Trigonal Hg2AsBr from first principles

This crystal was derived from Cd2AsBr (P3m1; itself made from CdSe by substitution) by replacing Cd by Hg.

Method
Structure relaxed by PBEsol in the program VASP. Relaxed separately: the machine-learned potential PET-OMat-S and PBE (GPAW).

Computing times, on virtual CPUs of a shared server
Method | k-points | One run
PBEsol (VASP) | 10×10×6 | not given
PBE (GPAW) | 10×10×6 | 2.2 min on 2 CPUs
r2SCAN (GPAW) | 10×10×6 | 2.8 min on 4 CPUs
HSE06 (VASP) | 6×6×3 | not given
PET-OMat-S | n/a | under 1 s on 1 CPU
One run is the wall time to compute the 4-atom cell from scratch, at fixed geometry with those k-points, plus any analysis of its bands, orbitals and charges, which differs between methods.

A machine-learned potential finds that this structure, once disturbed, distorts and gains at least 34 meV per atom. The density of states is a broadened average over interpolated bands, and can be 20% or more from the value at the Fermi level itself. The formation energy's elemental references include the Br2 molecule.

Structure
The crystal is trigonal (P3m1). Its primitive cell in extended XYZ format, in Å:
4
Lattice="4.4614 0 0 -2.2307 3.8637 0 0 0 7.2781" pbc="T T T"
As 2.231 1.288 2.942
Br 0 0 6.297
Hg 0 0 3.104
Hg 2.231 1.288 0.406

Properties
Property | PBEsol | PET-OMat-S | PBE
Formation energy (eV/atom) | −0.148 | −0.173 | −0.192
Volume per atom (Å³) | 31.36 | 33.92 | 34.17
Density of states at E_F (states/eV per atom) | 0.14 | n/a | 0.15
Highest phonon at Γ (cm⁻¹) | 190 | 185 | n/a

It has no band gap in PBEsol.

Stability
At 0 K, PBEsol finds no imaginary vibration at the zone centre, though PET-OMat-S finds almost no stiffness against one strain.